Relaxed structures: ZrOS

Films of ZrOS with (001) faces were cut to different thicknesses. Each has the bulk's composition, and bare surfaces. The in-plane lattice was held at the bulk's, and all atoms relaxed.

The (001) surface of ZrOS (P213), 5.7 Å film, relaxed in PBE (Quantum ESPRESSO):
12
Lattice="5.7434 0 0 0 5.7434 0 0 0 17.9242" pbc="T T F"
O 2.38 2.366 6.802
S 0.864 4.808 6.961
Zr 2.7 0.544 7.296
O 3.873 4.774 8.038
S 4.889 1.91 8.271
Zr 2.524 3.338 8.551
Zr 5.396 5.277 9.373
S 2.018 0.962 9.653
O 1.001 3.841 9.886
Zr 5.571 2.328 10.628
S 3.736 3.807 10.964
O 5.252 0.505 11.122

The (001) surface of ZrOS (P213), 8.6 Å film, relaxed in PBE (Quantum ESPRESSO):
18
Lattice="5.7434 0 0 0 5.7434 0 0 0 20.7958" pbc="T T F"
O 2.025 2.212 6.871
S 0.837 4.802 7.013
Zr 2.809 0.504 7.213
S 4.769 1.785 7.972
O 3.768 4.659 8.214
Zr 2.33 3.26 8.518
Zr 5.337 5.385 9.34
S 1.967 0.902 9.721
O 0.799 3.757 9.848
O 4.945 0.885 10.948
S 3.776 3.774 11.075
Zr 0.407 2.513 11.456
Zr 3.413 0.389 12.278
O 1.975 1.787 12.582
S 0.974 4.656 12.824
Zr 2.934 3.375 13.583
S 4.907 1.931 13.782
O 3.719 5.083 13.925

The (001) surface of ZrOS (P213), 11.5 Å film, relaxed in PBE (Quantum ESPRESSO):
24
Lattice="5.7434 0 0 0 5.7434 0 0 0 23.6675" pbc="T T F"
O 2.092 2.334 6.894
S 0.891 4.906 7.053
Zr 2.841 0.606 7.192
S 4.788 1.874 8.081
O 3.858 4.772 8.089
Zr 2.47 3.369 8.545
Zr 5.348 5.404 9.376
S 1.988 0.952 9.775
O 0.912 3.813 9.858
S 3.884 3.868 10.908
O 4.927 0.922 11.062
Zr 0.46 2.531 11.379
Zr 3.332 0.341 12.288
O 2.055 1.95 12.606
S 1.012 4.747 12.76
O 3.784 4.802 13.809
S 4.86 1.919 13.893
Zr 2.477 3.211 14.291
Zr 5.341 5.246 15.123
S 1.917 0.998 15.586
O 0.987 3.843 15.578
Zr 5.712 2.265 16.475
S 3.763 3.709 16.615
O 4.964 0.537 16.774
